Relaxed structures: Cr4AuGaC2

Films of Cr4AuGaC2 with (11-20) faces were cut to different thicknesses. Each has the bulk's composition, and bare surfaces. The in-plane lattice was held at the bulk's, and all atoms relaxed.

The (11-20) surface of Cr4AuGaC2 (P-6m2), 4.3 Å film, spin-polarized, relaxed in PBEsol:
24
Lattice="12.7152 0 0 0 4.9272 0 0 0 15.8447" pbc="T T F"
Au 0 2.23 6.386
C 3.239 4.113 6.484
C 9.476 4.113 6.484
Ga 6.358 1.081 6.578
Cr 2.038 0.578 6.712
Cr 10.677 0.578 6.712
Cr 4.369 2.637 6.878
Cr 8.346 2.637 6.878
Cr 4.244 0.073 7.922
Cr 8.472 0.073 7.922
C 3.089 1.609 7.922
C 9.626 1.609 7.922
Cr 2.183 3.317 7.922
Cr 10.532 3.317 7.922
Ga 6.358 3.71 7.922
Au 0 4.559 7.922
Cr 4.369 2.637 8.966
Cr 8.346 2.637 8.966
Cr 2.038 0.578 9.132
Cr 10.677 0.578 9.132
Ga 6.358 1.081 9.267
C 3.239 4.113 9.361
C 9.476 4.113 9.361
Au 0 2.23 9.459

The (11-20) surface of Cr4AuGaC2 (P-6m2), 4.3 Å film, spin-polarized, relaxed in r2SCAN (doubtful):
24
Lattice="12.7708 0 0 0 4.9561 0 0 0 15.8447" pbc="T T F"
Au 0 2.543 6.178
Cr 2.104 0.696 6.296
Cr 10.666 0.696 6.296
C 3.176 4.029 6.518
C 9.595 4.029 6.518
Ga 6.385 1.074 6.578
Cr 4.322 2.56 6.885
Cr 8.449 2.56 6.885
Au 0 0.069 7.922
C 2.98 1.529 7.922
C 9.79 1.529 7.922
Cr 2.033 3.23 7.922
Cr 10.738 3.23 7.922
Ga 6.385 3.636 7.922
Cr 4.181 4.936 7.922
Cr 8.59 4.936 7.922
Cr 4.322 2.56 8.96
Cr 8.449 2.56 8.96
Ga 6.385 1.074 9.267
C 3.176 4.029 9.326
C 9.595 4.029 9.326
Cr 2.104 0.696 9.549
Cr 10.666 0.696 9.549
Au 0 2.543 9.667

The (11-20) surface of Cr4AuGaC2 (P-6m2), 5.7 Å film, spin-polarized, relaxed in PBEsol:
32
Lattice="12.7152 0 0 0 4.9272 0 0 0 17.2671" pbc="T T F"
Au 0 2.379 6.491
C 3.234 4.091 6.454
C 9.481 4.091 6.454
Cr 2.102 0.643 6.615
Cr 10.613 0.643 6.615
Ga 6.358 0.94 6.615
Cr 4.364 2.613 6.654
Cr 8.351 2.613 6.654
C 3.223 1.638 7.848
C 9.492 1.638 7.848
Cr 4.261 0.016 7.927
Cr 8.454 0.016 7.927
Cr 2.246 3.285 7.932
Cr 10.469 3.285 7.932
Ga 6.358 3.454 7.896
Au 0 4.788 7.907
Cr 2.246 0.821 9.335
Cr 10.469 0.821 9.335
Cr 4.261 2.48 9.34
Cr 8.454 2.48 9.34
Ga 6.358 0.991 9.371
Au 0 2.324 9.36
C 3.223 4.101 9.419
C 9.492 4.101 9.419
Cr 4.364 0.15 10.613
Cr 8.351 0.15 10.613
Cr 2.102 3.107 10.652
Cr 10.613 3.107 10.652
Ga 6.358 3.403 10.652
C 3.234 1.627 10.813
C 9.481 1.627 10.813
Au 0 4.843 10.776

The (11-20) surface of Cr4AuGaC2 (P-6m2), 5.7 Å film, spin-polarized, relaxed in r2SCAN (doubtful):
32
Lattice="12.7708 0 0 0 4.9561 0 0 0 17.2671" pbc="T T F"
Au 0 2.535 6.288
Cr 2.108 0.725 6.386
Cr 10.663 0.725 6.386
Cr 4.384 2.515 6.511
Cr 8.387 2.515 6.511
C 3.287 4.119 6.487
C 9.484 4.119 6.487
Ga 6.385 0.907 6.719
C 3.188 1.619 7.841
C 9.582 1.619 7.841
Ga 6.385 3.47 7.829
Au 0 4.953 7.841
Cr 2.166 3.278 7.863
Cr 10.604 3.278 7.863
Cr 4.245 4.939 7.878
Cr 8.526 4.939 7.878
Cr 2.166 0.8 9.404
Cr 10.604 0.8 9.404
Ga 6.385 0.992 9.438
Au 0 2.475 9.426
Cr 4.245 2.461 9.389
Cr 8.526 2.461 9.389
C 3.188 4.097 9.426
C 9.582 4.097 9.426
Ga 6.385 3.385 10.548
Cr 4.384 0.037 10.756
Cr 8.387 0.037 10.756
C 3.287 1.641 10.78
C 9.484 1.641 10.78
Cr 2.108 3.203 10.881
Cr 10.663 3.203 10.881
Au 0 0.056 10.979

The (11-20) surface of Cr4AuGaC2 (P-6m2), 7.1 Å film, spin-polarized, relaxed in PBEsol:
40
Lattice="12.7152 0 0 0 4.9272 0 0 0 18.6894" pbc="T T F"
Au 0 2.402 6.487
C 3.23 4.09 6.483
C 9.485 4.09 6.483
Cr 2.106 0.672 6.607
Cr 10.609 0.672 6.607
Ga 6.358 0.92 6.614
Cr 4.372 2.611 6.635
Cr 8.344 2.611 6.635
Cr 4.267 0.014 7.942
Cr 8.448 0.014 7.942
C 3.246 1.64 7.853
C 9.469 1.64 7.853
Cr 2.234 3.26 7.929
Cr 10.481 3.26 7.929
Ga 6.358 3.431 7.908
Au 0 4.812 7.927
Cr 2.251 0.843 9.345
Cr 10.464 0.843 9.345
Ga 6.358 0.877 9.345
Au 0 2.369 9.345
Cr 4.286 2.461 9.345
Cr 8.43 2.461 9.345
C 3.215 4.1 9.345
C 9.5 4.1 9.345
Cr 4.267 0.014 10.747
Cr 8.448 0.014 10.747
C 3.246 1.64 10.836
C 9.469 1.64 10.836
Cr 2.234 3.26 10.76
Cr 10.481 3.26 10.76
Ga 6.358 3.431 10.781
Au 0 4.812 10.763
Cr 2.106 0.672 12.083
Cr 10.609 0.672 12.083
Ga 6.358 0.92 12.075
Cr 4.372 2.611 12.055
Cr 8.344 2.611 12.055
Au 0 2.402 12.202
C 3.23 4.09 12.206
C 9.485 4.09 12.206

The (11-20) surface of Cr4AuGaC2 (P-6m2), 7.1 Å film, spin-polarized, relaxed in r2SCAN (doubtful):
40
Lattice="12.7708 0 0 0 4.9561 0 0 0 18.6894" pbc="T T F"
Au 0 2.533 6.226
Cr 2.093 0.69 6.338
Cr 10.678 0.69 6.338
Cr 4.413 2.542 6.54
Cr 8.357 2.542 6.54
C 3.27 4.09 6.462
C 9.501 4.09 6.462
Ga 6.385 0.883 6.679
C 3.154 1.607 7.745
C 9.617 1.607 7.745
Au 0 0.005 7.842
Cr 2.16 3.287 7.812
Cr 10.611 3.287 7.812
Cr 4.234 0.004 7.882
Cr 8.537 0.004 7.882
Ga 6.385 3.462 7.88
Ga 6.385 0.836 9.345
Cr 2.211 0.866 9.345
Cr 10.559 0.866 9.345
Au 0 2.483 9.345
Cr 4.3 2.479 9.345
Cr 8.471 2.479 9.345
C 3.168 4.144 9.345
C 9.603 4.144 9.345
Au 0 0.005 10.847
Cr 4.234 0.004 10.807
Cr 8.537 0.004 10.807
Ga 6.385 3.462 10.81
C 3.154 1.607 10.945
C 9.617 1.607 10.945
Cr 2.16 3.287 10.877
Cr 10.611 3.287 10.877
Ga 6.385 0.883 12.01
Cr 4.413 2.542 12.149
Cr 8.357 2.542 12.149
C 3.27 4.09 12.227
C 9.501 4.09 12.227
Cr 2.093 0.69 12.351
Cr 10.678 0.69 12.351
Au 0 2.533 12.463
